Relaxed structures: SrRh6SiAs3

One point defect at a time was put into SrRh6SiAs3: Si-on-As antisite; Rh vacancy (12-fold site); Rh interstitial. The perfect cell has 33 atoms. Its lattice was held, and the atoms relaxed.

SrRh6SiAs3 (P-6m2), relaxed in r2SCAN+SOC:
{"group": "P-6m2", "cell": {"a": 7.191, "c": 3.805}, "sites": [["As", "3k", 0.3834, 0.1917, 0.5], ["Rh", "3j", 0.5322, 0.0643, 0], ["Rh", "3k", 0.205, 0.4101, 0.5], ["Si", "1c", "1/3", "2/3", 0], ["Sr", "1a", 0, 0, 0]]}

A neutral Si-on-As antisite in SrRh6SiAs3 (P-6m2), 33-atom cell, relaxed in r2SCAN:
33
Lattice="7.1896 0 3.8032 -3.5948 6.2263 3.8032 -3.5948 -6.2263 3.8032" pbc="T T T"
Rh -1.454 -3.32 3.785
Si 3.595 -2.076 3.803
Sr 0.009 -0.005 3.803
Rh -3.593 0.398 3.803
Rh 3.62 0.409 3.785
Rh -2.141 2.913 3.804
Rh 2.148 2.919 3.821
As -1.491 -5.034 5.704
Si 1.454 -4.99 5.705
Rh -3.586 -3.675 5.71
Rh 3.558 -3.695 5.7
As 0.02 -2.418 5.705
Rh -4.972 -1.28 5.705
Rh -2.205 -1.283 5.7
Rh 2.214 -1.286 5.708
Rh 4.977 -1.271 5.705
As -5.134 1.197 5.698
As -2.072 1.192 5.704
As 2.065 1.194 5.709
As 5.121 1.198 5.705
Rh -0.005 2.551 5.705
As -3.596 3.841 5.7
As 3.586 3.848 5.712
Rh -1.374 4.952 5.702
Rh 1.385 4.992 5.709
Sr 3.586 -6.208 7.6
Rh 1.457 -3.348 7.59
Si -3.584 -2.066 7.611
Si 3.592 -2.089 7.602
Sr -0.021 -0.002 7.613
Rh -3.561 0.413 7.623
Rh -2.139 2.887 7.624
Rh 2.136 2.917 7.606

A neutral Si-on-As antisite in SrRh6SiAs3 (P-6m2), 33-atom cell, relaxed in PBEsol:
33
Lattice="7.1391 0 3.7895 -3.5695 6.1826 3.7895 -3.5695 -6.1826 3.7895" pbc="T T T"
Rh -1.44 -3.297 3.775
Si 3.57 -2.061 3.789
Sr 0.008 -0.004 3.789
Rh -3.568 0.399 3.789
Rh 3.591 0.409 3.775
Rh -2.13 2.891 3.79
Rh 2.135 2.896 3.804
As -1.481 -4.995 5.684
Si 1.45 -4.959 5.684
Rh -3.562 -3.653 5.689
Rh 3.537 -3.671 5.68
As 0.016 -2.403 5.684
Rh -4.94 -1.27 5.684
Rh -2.187 -1.272 5.68
Rh 2.195 -1.274 5.686
Rh 4.945 -1.262 5.684
As -5.092 1.189 5.679
As -2.061 1.187 5.684
As 2.056 1.187 5.687
As 5.081 1.191 5.684
Rh -0.004 2.531 5.684
As -3.569 3.808 5.681
As 3.563 3.815 5.689
Rh -1.369 4.918 5.682
Rh 1.378 4.955 5.688
Sr 3.561 -6.167 7.573
Rh 1.441 -3.321 7.566
Si -3.56 -2.052 7.583
Si 3.566 -2.074 7.575
Sr -0.018 0 7.585
Rh -3.543 0.412 7.592
Rh -2.128 2.869 7.593
Rh 2.127 2.894 7.579

A neutral Rh vacancy (12-fold site) in SrRh6SiAs3 (P-6m2), 33-atom cell, relaxed in r2SCAN:
32
Lattice="7.1896 0 3.8032 -3.5948 6.2263 3.8032 -3.5948 -6.2263 3.8032" pbc="T T T"
Rh -1.441 -3.297 3.806
Rh 1.452 -3.306 3.805
Si -3.612 -2.053 3.827
Si 3.593 -2.074 3.803
Sr -0.002 0.001 3.803
Rh -3.6 0.409 3.822
Rh 3.59 0.396 3.801
Rh -2.154 2.914 3.784
Rh 2.135 2.897 3.801
As -1.53 -5.019 5.7
As 1.522 -5.029 5.705
Rh 3.587 -3.669 5.716
Rh -3.609 -3.634 5.686
As -0.013 -2.392 5.71
Rh -2.252 -1.284 5.724
Rh 2.206 -1.274 5.725
Rh 4.978 -1.265 5.701
As -5.098 1.222 5.708
As -2.062 1.156 5.723
As 2.077 1.189 5.712
As 5.158 1.208 5.686
Rh -0.01 2.548 5.709
As -3.586 3.833 5.698
As 3.582 3.804 5.702
Rh -1.388 4.953 5.685
Rh 1.376 4.954 5.694
Rh 1.441 -3.312 7.609
Si -3.623 -2.072 7.583
Sr -7.132 -0.039 7.572
Sr 0.063 -0.03 7.641
Rh -3.601 0.408 7.604
Rh 2.149 2.91 7.606

A neutral Rh vacancy (12-fold site) in SrRh6SiAs3 (P-6m2), 33-atom cell, relaxed in PBEsol:
32
Lattice="7.1391 0 3.7895 -3.5695 6.1826 3.7895 -3.5695 -6.1826 3.7895" pbc="T T T"
Rh -1.432 -3.279 3.794
Rh 1.439 -3.284 3.79
Si -3.596 -2.038 3.816
Sr -0.003 0.002 3.789
Rh -3.571 0.41 3.8
Rh 3.564 0.396 3.789
Rh -2.141 2.887 3.779
Rh 2.124 2.879 3.785
As -1.517 -4.98 5.681
As 1.507 -4.992 5.684
Rh 3.566 -3.65 5.695
Rh -3.587 -3.611 5.669
As -0.015 -2.379 5.688
Rh -2.236 -1.271 5.7
Rh 2.187 -1.264 5.701
Rh 4.944 -1.259 5.682
As -5.058 1.188 5.687
As -2.051 1.158 5.699
As 2.068 1.188 5.689
As 5.111 1.197 5.669
Rh -0.007 2.53 5.687
As -3.564 3.798 5.68
As 3.581 3.786 5.682
Rh -1.381 4.921 5.667
Rh 1.375 4.919 5.674
Rh 1.427 -3.296 7.578
Si -3.603 -2.05 7.552
Sr -7.091 -0.035 7.552
Sr 0.055 -0.025 7.606
Rh -3.571 0.412 7.58
Rh 2.142 2.885 7.579
Si 0.002 4.121 7.579

A neutral Rh interstitial in SrRh6SiAs3 (P-6m2), 33-atom cell, relaxed in r2SCAN:
{"group": "R32", "cell": {"a": 12.453, "c": 11.41}, "sites": [["As", "9e", 0, 0.8108, 0.5], ["As", "18f", 0.0018, 0.8029, 0.1615], ["Rh", "3b", 0, 0, 0.5], ["Rh", "9d", 0, 0.5317, 0], ["Rh", "9e", 0, 0.2137, 0.5], ["Rh", "18f", 0.0019, 0.2059, 0.8377], ["Rh", "18f", 0.002, 0.5329, 0.3342], ["Si", "9d", 0, 0.3353, 0], ["Sr", "3a", 0, 0, 0], ["Sr", "6c", 0, 0, 0.29]]}

A neutral Rh interstitial in SrRh6SiAs3 (P-6m2), 33-atom cell, relaxed in PBEsol:
{"group": "R32", "cell": {"a": 12.365, "c": 11.368}, "sites": [["As", "9e", 0, 0.8097, 0.5], ["As", "18f", 0.0018, 0.8028, 0.1617], ["Rh", "3b", 0, 0, 0.5], ["Rh", "9d", 0, 0.5322, 0], ["Rh", "9e", 0, 0.2134, 0.5], ["Rh", "18f", 0.0018, 0.2055, 0.8376], ["Rh", "18f", 0.0021, 0.5332, 0.3343], ["Si", "9d", 0, 0.3352, 0], ["Sr", "3a", 0, 0, 0], ["Sr", "6c", 0, 0, 0.29]]}

A neutral Rh interstitial in SrRh6SiAs3 (P-6m2), 33-atom cell, relaxed in r2SCAN+SOC:
{"group": "R32", "cell": {"a": 12.455, "c": 11.416}, "sites": [["As", "9e", 0, 0.8109, 0.5], ["As", "18f", 0.0018, 0.8029, 0.1615], ["Rh", "3b", 0, 0, 0.5], ["Rh", "9d", 0, 0.5317, 0], ["Rh", "9e", 0, 0.2137, 0.5], ["Rh", "18f", 0.0019, 0.2059, 0.8377], ["Rh", "18f", 0.002, 0.5329, 0.3342], ["Si", "9d", 0, 0.3353, 0], ["Sr", "3a", 0, 0, 0], ["Sr", "6c", 0, 0, 0.29]]}
